Crystal record: SrZnO2 (P4/mmm)

SrZnO2 was derived from BaCaO2 (P-6m2; itself made from BaO by substitution) by replacing Ba by Sr, then relaxing it anew from a structure of space group P4/mmm, then replacing Ca by Zn.

How was it computed?
VASP relaxed the cell in PBEsol, with PBE PAW potentials (O, Zn, Sr_sv), a 520 eV cutoff, Gaussian smearing of 0.1 eV. That geometry also served for r2SCAN (VASP). A copy was also relaxed with the machine-learned potential MACE-MPA-0 and PBE (Quantum ESPRESSO).

Computing times, on virtual CPUs of a shared server
Method | k-points | One run
PBEsol (VASP) | 10×10×7 | not given
PBE (Quantum ESPRESSO) | 10×10×7 | 66 s on 1 CPU
r2SCAN (VASP) | 10×10×7 | not given
MACE-MPA-0 | n/a | under 1 s on 1 CPU
One run is the wall time to compute the 4-atom cell from scratch, at fixed geometry with those k-points, plus any analysis of its bands, orbitals and charges, which differs between methods.

A machine-learned potential finds that this structure, once disturbed, distorts and gains at least 259 meV per atom.

What does the calculation predict?
Property | Method and value
Band gap (eV) | PBEsol gives 0.00, r2SCAN gives 0.41, PBE gives 0.00
Formation energy (eV/atom) | PBEsol gives −1.820, MACE-MPA-0 gives −1.900, PBE gives −1.747
Volume per atom (Å³) | PBEsol gives 13.74, MACE-MPA-0 gives 14.23, PBE gives 14.27
Bulk modulus (GPa) | PBEsol gives 116, MACE-MPA-0 gives 107
Harmonic-mean electron mass (m_e) | r2SCAN gives 0.124
Shear modulus (GPa) | PBEsol gives 64, MACE-MPA-0 gives 58
Debye temperature from elasticity (K) | PBEsol gives 467, MACE-MPA-0 gives 449

It has no band gap in PBEsol.

What is known of its stability?
At 0 K, PBEsol finds it unstable, with imaginary vibration at the zone centre (down to 247i cm⁻¹).

Where are the atoms?
The crystal is tetragonal (P4/mmm). Its primitive cell in extended XYZ format, in Å:
4
Lattice="3.4022 0 0 0 3.4022 0 0 0 4.7498" pbc="T T T"
O 0 0 0
O 1.701 1.701 2.375
Zn 0 0 2.375
Sr 1.701 1.701 0

Sr has 6 O at 2.37 to 2.41 Å; Zn has 6 O at 2.37 to 2.41 Å.